Relaxed structures: Pd9Ni2Te

One point defect at a time was put into Pd9Ni2Te: Pd-on-Ni antisite; Pd vacancy (site 4 of 4); Te-on-Pd antisite (site 4 of 4). The perfect cell has 24 atoms. Its lattice was held, and the atoms relaxed.

A neutral Pd-on-Ni antisite in Pd9Ni2Te (P4/mmm), 24-atom cell, spin-polarized, relaxed in PBEsol:
{"group": "I4mm", "cell": {"a": 5.506, "c": 22.936}, "sites": [["Ni", "2a", 0, 0, 0.1704], ["Ni", "2a", 0, 0, 0.328], ["Ni", "2a", 0, 0, 0.6716], ["Pd", "2a", 0, 0, 0.8292], ["Pd", "4b", 0, 0.5, 0.0013], ["Pd", "4b", 0, 0.5, 0.1693], ["Pd", "4b", 0, 0.5, 0.3299], ["Pd", "8c", 0.2471, 0.2471, 0.2483], ["Pd", "8c", 0.2475, 0.2475, 0.4121], ["Pd", "8c", 0.2498, 0.2498, 0.5897], ["Te", "2a", 0, 0, 0.0001], ["Te", "2a", 0, 0, 0.4996]]}

A neutral Pd-on-Ni antisite in Pd9Ni2Te (P4/mmm), 24-atom cell, spin-polarized, relaxed in r2SCAN (doubtful):
{"group": "I4mm", "cell": {"a": 5.544, "c": 23.261}, "sites": [["Ni", "2a", 0, 0, 0.1707], ["Ni", "2a", 0, 0, 0.3287], ["Ni", "2a", 0, 0, 0.6714], ["Pd", "2a", 0, 0, 0.8292], ["Pd", "4b", 0, 0.5, 0.003], ["Pd", "4b", 0, 0.5, 0.1697], ["Pd", "4b", 0, 0.5, 0.3295], ["Pd", "8c", 0.2472, 0.2472, 0.2478], ["Pd", "8c", 0.2477, 0.2477, 0.412], ["Pd", "8c", 0.2499, 0.2499, 0.5906], ["Te", "2a", 0, 0, 0.4967], ["Te", "2a", 0, 0, 0.9975]]}

A neutral Pd vacancy (site 4 of 4) in Pd9Ni2Te (P4/mmm), 24-atom cell, spin-polarized, relaxed in PBEsol:
23
Lattice="-3.8935 3.8935 0 3.8935 3.8935 0 0 -3.8935 -11.4678" pbc="T T T"
Te 0 -0.019 -11.402
Pd -1.93 1.947 -11.442
Pd 1.93 1.947 -11.442
Te 0 3.912 -11.402
Pd -1.947 0 -9.427
Pd 1.947 0 -9.427
Pd 0 1.947 -9.315
Pd -2.083 1.947 -7.632
Pd 2.083 1.947 -7.632
Ni 0 0.002 -7.541
Ni 0 3.891 -7.541
Pd -1.947 0 -5.766
Pd 1.947 0 -5.766
Pd 0 1.947 -5.818
Pd 0 5.84 -5.707
Ni 0 0.011 -3.943
Pd -1.913 1.947 -3.909
Pd 1.913 1.947 -3.909
Ni 0 3.882 -3.943
Pd 0 5.84 -2.067
Pd 0 1.947 -2.017
Pd -1.947 3.894 -2.047
Pd 1.947 3.894 -2.047

A neutral Pd vacancy (site 4 of 4) in Pd9Ni2Te (P4/mmm), 24-atom cell, spin-polarized, relaxed in r2SCAN (doubtful):
23
Lattice="-3.9201 3.9201 0 3.9201 3.9201 0 0 -3.9201 -11.6307" pbc="T T T"
Pd -1.941 -1.96 -11.594
Pd 1.941 -1.96 -11.594
Te 0 -0.006 -11.569
Te 0 3.926 -11.569
Pd -1.96 0 -9.564
Pd 1.96 0 -9.564
Pd 0 1.96 -9.408
Ni 0 -0.003 -7.669
Pd -2.105 1.96 -7.737
Pd 2.105 1.96 -7.737
Ni 0 3.923 -7.669
Pd -1.96 0 -5.856
Pd 1.96 0 -5.856
Pd 0 1.96 -5.893
Pd 0 5.88 -5.783
Ni 0 0.016 -3.971
Pd -1.948 1.96 -3.973
Pd 1.948 1.96 -3.973
Ni 0 3.904 -3.971
Pd 0 1.96 -2.113
Pd -1.96 3.92 -2.081
Pd 1.96 3.92 -2.081
Pd 0 5.88 -2.065

A neutral Te-on-Pd antisite (site 4 of 4) in Pd9Ni2Te (P4/mmm), 24-atom cell, spin-polarized, relaxed in PBEsol:
24
Lattice="-3.8935 3.8935 0 3.8935 3.8935 0 0 -3.8935 -11.4678" pbc="T T T"
Pd -1.791 -1.947 -11.437
Pd 1.791 -1.947 -11.437
Pd 0 1.947 -9.531
Pd -1.947 0 -9.426
Pd 1.947 0 -9.426
Te 0 -1.947 -9.042
Ni 0 0.048 -7.478
Pd -1.843 1.947 -7.526
Pd 1.843 1.947 -7.526
Ni 0 3.845 -7.478
Pd 0 -1.947 -5.737
Pd 0 1.947 -5.654
Pd -1.947 3.894 -5.707
Pd 1.947 3.894 -5.707
Ni 0 -0.024 -3.936
Pd -1.96 1.947 -3.911
Pd 1.96 1.947 -3.911
Ni 0 3.918 -3.936
Pd 0 1.947 -2.118
Pd -1.947 3.894 -2.086
Pd 1.947 3.894 -2.086
Pd 0 5.84 -2.098
Te 0 4.037 -0.21
Te 0 7.643 -0.21

A neutral Te-on-Pd antisite (site 4 of 4) in Pd9Ni2Te (P4/mmm), 24-atom cell, spin-polarized, relaxed in r2SCAN (doubtful):
24
Lattice="-3.9201 3.9201 0 3.9201 3.9201 0 0 -3.9201 -11.6307" pbc="T T T"
Pd -1.762 -1.96 -11.595
Pd 1.762 -1.96 -11.595
Pd 0 1.96 -9.705
Pd -1.96 0 -9.55
Pd 1.96 0 -9.55
Te 0 -1.96 -9.143
Ni 0 0.079 -7.574
Pd -1.845 1.96 -7.631
Pd 1.845 1.96 -7.631
Ni 0 3.841 -7.574
Pd -1.96 3.92 -5.795
Pd 1.96 3.92 -5.795
Pd 0 5.88 -5.792
Pd 0 1.96 -5.731
Ni 0 -0.026 -3.995
Pd -1.991 1.96 -3.97
Pd 1.991 1.96 -3.97
Ni 0 3.946 -3.995
Pd 0 1.96 -2.204
Pd -1.96 3.92 -2.105
Pd 1.96 3.92 -2.105
Pd 0 5.88 -2.119
Te 0 4.089 -0.222
Te 0 7.672 -0.222
